Relaxed structures: W3MoO12

One point defect at a time was put into W3MoO12: O vacancy (site 5 of 6); Mo-on-W antisite (site 3 of 3). The perfect cell has 32 atoms. Its lattice was held, and the atoms relaxed.

A neutral O vacancy (site 5 of 6) in W3MoO12 (P4), 32-atom cell, spin-polarized, relaxed in PBEsol (VASP):
{"group": "I4", "cell": {"a": 7.41, "c": 15.763}, "sites": [["Mo", "4b", 0, 0.5, 0.1136], ["O", "2a", 0, 0, 0.0079], ["O", "2a", 0, 0, 0.2537], ["O", "2a", 0, 0, 0.4975], ["O", "4b", 0, 0.5, 0.0006], ["O", "4b", 0, 0.5, 0.2498], ["O", "8c", 0.0388, 0.2507, 0.1261], ["O", "8c", 0.0392, 0.2459, 0.6313], ["O", "8c", 0.0434, 0.7549, 0.8732], ["O", "8c", 0.0451, 0.7497, 0.3748], ["W", "2a", 0, 0, 0.1361], ["W", "2a", 0, 0, 0.371], ["W", "2a", 0, 0, 0.6087], ["W", "2a", 0, 0, 0.8972], ["W", "4b", 0, 0.5, 0.3624]]}

A neutral Mo-on-W antisite (site 3 of 3) in W3MoO12 (P4), 32-atom cell, relaxed in PBEsol (VASP):
{"group": "I4", "cell": {"a": 7.41, "c": 15.763}, "sites": [["Mo", "2a", 0, 0, 0.1069], ["Mo", "2a", 0, 0, 0.357], ["Mo", "2a", 0, 0, 0.6075], ["O", "2a", 0, 0, 0.2478], ["O", "2a", 0, 0, 0.4982], ["O", "2a", 0, 0, 0.7468], ["O", "2a", 0, 0, 0.9972], ["O", "4b", 0, 0.5, 0.0035], ["O", "4b", 0, 0.5, 0.2535], ["O", "8c", 0.043, 0.7505, 0.6248], ["O", "8c", 0.0431, 0.7513, 0.125], ["O", "8c", 0.0438, 0.2491, 0.3752], ["O", "8c", 0.0449, 0.2498, 0.8754], ["W", "2a", 0, 0, 0.8578], ["W", "4b", 0, 0.5, 0.1412], ["W", "4b", 0, 0.5, 0.3913]]}
